Computed properties of SrTe2O6 (Cmcm)

This crystal was built from BaTe2O6 (Cmcm) by replacing Ba by Sr.

Structure relaxed by r2SCAN in our DFT code. Also run on that structure: the hybrid HSE06 (VASP). Relaxed separately: PBEsol (our DFT code).

Computing times, on virtual CPUs of a shared Intel Xeon (Granite Rapids) server
Method | k-points | One run
r2SCAN (our DFT code) | 4×4×3 | 77 s on 1 CPU
PBEsol (our DFT code) | 4×4×3 | 30 s on 1 CPU
r2SCAN+D4 (our DFT code) | 4×4×3 | 58 s on 1 CPU
HSE06 (VASP) | 2×2×2 | not given
One run is the wall time to compute the 18-atom cell from scratch, at fixed geometry with those k-points, plus any analysis of its bands, orbitals and charges, which differs between methods.

A machine-learned potential finds that this structure, once disturbed, distorts and gains at least 23 meV per atom. Spin-orbit coupling is left out of the properties listed below, though the crystal holds Te.

The crystal is orthorhombic (Cmcm). Its primitive cell in extended XYZ format, in Å:
18
Lattice="2.7712 -6.2068 0 2.7712 6.2068 0 0 0 7.3473" pbc="T T T"
O 4.229 -1.366 3.992
O 4.229 1.366 3.355
O 1.313 1.366 0.318
O 1.313 -1.366 7.029
O 1.313 1.366 3.355
O 1.313 -1.366 3.992
O 2.771 5.643 1.837
O 2.771 -5.643 5.51
O 2.771 2.918 1.837
O 2.771 -2.918 5.51
O 4.229 1.366 0.318
O 4.229 -1.366 7.029
Te 0 0 3.674
Te 0 0 0
Te 2.771 -1.095 5.51
Te 2.771 1.095 1.837
Sr 2.771 -2.793 1.837
Sr 2.771 2.793 5.51

Property | r2SCAN | HSE06 | PBEsol
Band gap (eV) | 2.57 | 3.26 | 1.95
Formation energy (eV/atom) | −1.618 | n/a | −1.546
Volume per atom (Å³) | 14.04 | n/a | 14.07
Harmonic-mean electron mass (m_e) | 1.158 | n/a | 1.133
Harmonic-mean hole mass (m_e) | 2.23 | n/a | n/a

In r2SCAN the gap is indirect; the valence edge is mainly O p; the conduction edge is mainly O p and Te s. The machine-learned potential MACE-MPA-0 disagrees on the volume per atom, giving 15.12 Å³.

At 0 K, r2SCAN finds it unstable, with imaginary vibration at the zone centre (down to 62i cm⁻¹).